Hexagonal Fe3GeC2 from first principles

The starting structure is that of Ti3C2Ge (P63/mmc), with Ti replaced by Fe.

VASP relaxed the atoms and the lattice in PBE, with PBE PAW potentials (C, Fe_pv, Ge_d), a 520 eV cutoff, Gaussian smearing of 0.1 eV and 10×10×2 k-points along the computed cell's own vectors. The spins are collinear and spin–orbit coupling is left out, so no moment has an orbital part. An atom's moment is the part within a sphere round it, so the atoms' moments needn't add up to the cell's. In a test, such moments on V to Ni lay typically 0.2 to 0.4 μB from measured ordered moments. In a test, a search of spin orders like the one below ended with antiparallel spins for three in four known antiferromagnets, and with parallel ones for seven in eight ferromagnets.

Computing times, on virtual CPUs of a shared Intel Xeon server
Method | k-points | Work | Runs | Total CPU time
PBE (VASP) | 10×10×2 | 1 cell of 12 atoms, relaxed | 7 | 3.9 h
A total includes any relaxation, mostly from another method's geometry, and further runs for band edges, spin states, other properties or references, whose cells and meshes can differ.

The PBE formation energy is against the pure elements, each relaxed by the same method, and has no fitted corrections. In a test on known compounds, such values lay typically 0.05 eV per atom from measured enthalpies, and over 0.18 in one case of ten.

Net spin moment of the 12-atom cell: PBE gives 4.07 μB
Formation energy: PBE gives 0.209 eV/atom
Volume: PBE gives 9.96 Å³ per atom

In PBE the state given has parallel spins, and no gap or one of under 0.1 eV. Its spins started with sizes of 3 μB on Fe. The crystal was first relaxed from a start with parallel spins, and two other patterns of signs were then tried at that geometry. The first state is the one given. The nearest other had antiparallel spins that cancel, and lay within 1 meV per atom of Fe of it, above or below. So small a difference leaves the true order open. The relaxation kept the symmetry of the atoms and their starting spins. Any distortions of under 0.02 Å were then averaged out.

As the formation energy is positive, the crystal is unstable against its elements in this method.

The crystal is hexagonal, P63/mmc (No. 194), with a = 2.962 Å, c = 15.735 Å. These and the sites are of the conventional cell, and the computed one has 12 atoms.

Element | Site | Position | Spin moment in PBE (μB)
C | 4f | 2/3, 1/3, 0.0772 | −0.04
Fe | 4f | 1/3, 2/3, 0.1247 | 0.30
Fe | 2a | 0, 0, 0 | 1.57
Ge | 2b | 0, 0, 1/4 | −0.01